Relaxed structures: Cd8SSeTe6

One point defect at a time was put into Cd8SSeTe6: Cd vacancy (next to 1 S and 3 Te); Cd vacancy (next to 2 Se and 2 Te); Te vacancy (site 1 of 3). The perfect cell has 32 atoms. Its lattice was held, and the atoms relaxed.

A neutral Cd vacancy (next to 2 Se and 2 Te) in Cd8SSeTe6 (Pmm2), 32-atom cell, spin-polarized, relaxed in PBE (VASP):
{"group": "Amm2", "cell": {"a": 18.368, "b": 9.17, "c": 12.915}, "sites": [["Cd", "2a", 0, 0, 0.0191], ["Cd", "2a", 0, 0, 0.5182], ["Cd", "2b", 0.5, 0, 0.0224], ["Cd", "4c", 0.2528, 0, 0.9921], ["Cd", "4c", 0.2596, 0, 0.4958], ["Cd", "8f", 0.1157, 0.2489, 0.2433], ["Cd", "8f", 0.3878, 0.2422, 0.2436], ["S", "4d", 0, 0.2495, 0.1253], ["Se", "4e", 0.5, 0.2417, 0.6143], ["Te", "4c", 0.1197, 0, 0.8756], ["Te", "4c", 0.1232, 0, 0.3785], ["Te", "4c", 0.3809, 0, 0.8716], ["Te", "4c", 0.3933, 0, 0.3823], ["Te", "8f", 0.2506, 0.2479, 0.1275]]}

A neutral Te vacancy (site 1 of 3) in Cd8SSeTe6 (Pmm2), 32-atom cell, relaxed in PBE (VASP):
31
Lattice="-4.5849 0 -6.4576 4.5849 0 -6.4576 0 -18.3677 0" pbc="T T T"
Cd 0.018 -4.565 -12.856
Cd -0.254 -13.375 -12.345
Te 0.056 -7.028 -11.354
Te -0.034 -2.178 -11.289
Te -0.137 -16.104 -11.214
Cd -1.677 -12.037 -10.272
Cd 2.21 -16.28 -9.612
Cd -2.241 -7.053 -9.63
Cd -2.334 -2.053 -9.584
Cd 2.264 -2.069 -9.584
Cd -2.42 -16.18 -9.449
Se -2.182 -9.403 -8.321
Se 2.298 -9.213 -8.071
Te -2.288 -4.581 -8.126
Te 2.299 -4.565 -8.094
S -2.379 -18.357 -8.004
S 2.232 -18.359 -8.028
Te -2.637 -13.7 -7.96
Te 2.2 -13.883 -7.945
Cd -0.068 -18.318 -6.671
Cd -0.125 -9.21 -6.598
Cd -0.264 -13.775 -6.458
Cd -0.009 -4.537 -6.415
Te 0.121 -11.444 -4.854
Te 0.052 -6.943 -4.882
Te -0.073 -16.138 -4.824
Te -0.034 -2.17 -4.84
Cd -2.229 -6.981 -3.202
Cd -1.835 -11.535 -2.875
Cd 0.166 -8.881 -0.569
Cd -0.083 -18.287 -0.172
